Relaxed structures: Cd3Sb2

In Cd3Sb2, every Cd atom was replaced by Mg, Zn or Hg. Each began in the structure of Cd3Sb2, and the atoms and the lattice relaxed within its symmetry.

Cd3Sb2 (Pn-3m), unstable to distortion according to a learned potential, relaxed in r2SCAN (VASP):
{"group": "Pn-3m", "origin": 2, "cell": {"a": 6.763}, "sites": [["Cd", "6d", 0.25, 0.25, 0.75], ["Sb", "4b", 0, 0, 0]]}

Mg3Sb2 (Pn-3m), unstable to distortion according to a learned potential, relaxed in r2SCAN (VASP):
{"group": "Pn-3m", "origin": 2, "cell": {"a": 6.619}, "sites": [["Mg", "6d", 0.25, 0.25, 0.75], ["Sb", "4b", 0, 0, 0]]}

Zn3Sb2 (Pn-3m), unstable to distortion according to a learned potential, relaxed in r2SCAN (VASP):
{"group": "Pn-3m", "origin": 2, "cell": {"a": 6.28}, "sites": [["Sb", "4b", 0, 0, 0], ["Zn", "6d", 0.25, 0.25, 0.75]]}

Hg3Sb2 (Pn-3m), unstable to distortion according to a learned potential, relaxed in r2SCAN (VASP):
{"group": "Pn-3m", "origin": 2, "cell": {"a": 6.828}, "sites": [["Hg", "6d", 0.25, 0.25, 0.75], ["Sb", "4b", 0, 0, 0]]}

Hg3Sb2 (Pn-3m), held on the lattice of Cd3Sb2, relaxed in r2SCAN (VASP):
{"group": "Pn-3m", "origin": 2, "cell": {"a": 6.763}, "sites": [["Hg", "6d", 0.25, 0.25, 0.75], ["Sb", "4b", 0, 0, 0]]}

Hg3Sb2 (Pn-3m), held on the lattice of Cd3Sb2, relaxed in PBEsol (Quantum ESPRESSO):
{"group": "Pn-3m", "origin": 2, "cell": {"a": 6.703}, "sites": [["Hg", "6d", 0.25, 0.25, 0.75], ["Sb", "4b", 0, 0, 0]]}
